Orthorhombic TlTaF8 from first principles

This crystal was built from InNbF8 (Amm2; itself made from GeF4 by substitution) by replacing In by Sc, then replacing Sc by Tl, then replacing Nb by Ta.

Method
VASP relaxed the cell in HSE06, with PBE PAW potentials (F, Ta_pv, Tl_d), a 520 eV cutoff, Gaussian smearing of 0.02 eV, 25% exact exchange screened at 0.2 1/Å, and energies, forces and stresses corrected to twice the k-points along each axis by r2SCAN's change. That geometry also served for G0W0@r2SCAN (VASP).

Computing times, on virtual CPUs of a shared AMD EPYC server
Method | k-points | One run
HSE06 (VASP) | 2×3×3 | 4.9 min on 6 CPUs
r2SCAN (VASP) | 4×6×6 | 5.4 min on 1 CPU
SCAN (VASP) | 4×6×6 | 11 min on 1 CPU
DSH (VASP) | 2×3×3 | 4.2 min on 6 CPUs
G0W0@r2SCAN (VASP) | 2×4×4 | 5.8 min on 16 CPUs
evGW0@r2SCAN (VASP) | 2×2×2 | 4.8 min on 8 CPUs
G0W0+BSE (VASP) | 3×5×5 | 4.3 min on 16 CPUs
One run is the wall time to compute the 10-atom cell from scratch, at fixed geometry with those k-points, plus any analysis of its bands, orbitals and charges, which differs between methods. One run of DSH (VASP) leaves out the run for its permittivity. Semilocal runs correct the energies, forces and stresses of HSE06 (VASP) for a coarse k-mesh, and a single run's time leaves them out. The time of a method with +BSE in its name includes its semilocal bands and screening, but not the run whose gap it borrows.

A machine-learned potential finds that this structure, once disturbed, distorts and gains at least 20 meV per atom. The G0W0@r2SCAN gap is rough, as its basis and k-mesh aren't fully converged. Spin-orbit coupling is left out of the properties listed below, though the crystal holds Tl. Optical values are for the mean permittivity over polarisations, from direct transitions, broadened by 0.1 eV or more, and lack excitons, local fields and phonons. They have a k-mesh of their own, which can leave them a few per cent off. For G0W0@r2SCAN they come from the transitions of r2SCAN, all moved by the difference between the direct gaps, which can jump by a few tenths of an eV where that gap changes its k-point or its bands. For HSE06 they come from its own bands, often on a coarser mesh. The onset of absorption is not the band gap. In tests on known crystals, it was typically 23% too low in PBEsol and 8% too low in r2SCAN, but 9% too high with the hybrid HSE06. The HSE06 k-mesh is coarse, which can put its gap about 0.1 eV off.

Structure
The crystal is orthorhombic (Amm2). Its primitive cell in JSON:
{"lattice_angstrom": [[7.192, 0.0, 0.0], [0.0, 3.2718, 2.9683], [0.0, -3.2718, 2.9683]], "species": ["F", "F", "F", "F", "F", "F", "F", "F", "Ta", "Tl"], "fractional": [[0.0, 0.3743, 0.8845], [0.3027, 0.8365, 0.8365], [0.0, 0.8845, 0.3743], [0.2926, 0.4038, 0.4038], [0.5, 0.9261, 0.3666], [0.7074, 0.4038, 0.4038], [0.5, 0.3666, 0.9261], [0.6973, 0.8365, 0.8365], [0.5, 0.588, 0.588], [0.0, 0.8799, 0.8799]]}

Properties
Band gap (eV): HSE06 gives 3.25, G0W0@r2SCAN gives 3.97
Formation energy (eV/atom): HSE06 gives −2.689
Volume per atom (Å³): HSE06 gives 13.97
Onset of strong absorption (10 per μm), in eV: HSE06 gives 5.65, G0W0@r2SCAN gives 6.30

In HSE06 the gap is indirect; the conduction edge is mainly Tl s. The self-consistent evGW0@r2SCAN in the program VASP gives a band gap of 4.39 eV. Local-orbital WC in the program SIESTA disagrees on the band gap, giving 1.40 eV. The hybrid DSH in the program VASP disagrees on the band gap, giving 5.76 eV. LDA in the program Quantum ESPRESSO has no result, as it relaxes the crystal to another structure. SCAN+rVV10 in the program VASP has no result, as it relaxes the crystal to another structure. Excitons were added by the Bethe-Salpeter equation (G0W0+BSE, in VASP), on r2SCAN bands moved rigidly to the gap of G0W0@r2SCAN. In tests, such excitons' binding energies lay 10 to 90% above those of published calculations. The ions are held still. In a polar crystal their screening weakens the real binding, at times severalfold if it is well under 1 eV. The equation's k-mesh and limited bands can put its refractive index 5% off, or 10% near the absorption edge. Too narrow a borrowed gap puts the excitons too low by as much, and an index too high. In G0W0+BSE, the lowest direct exciton's binding energy is 1.16 eV, the lowest bright exciton's energy is 3.35 eV and the mean refractive index at 589 nm is 1.72. The binding energy counts from the smallest direct gap, and that exciton is bright.

Stability
At 0 K, the machine-learned potential PET-MAD-S 1.6 finds a vibration that is very soft or unstable.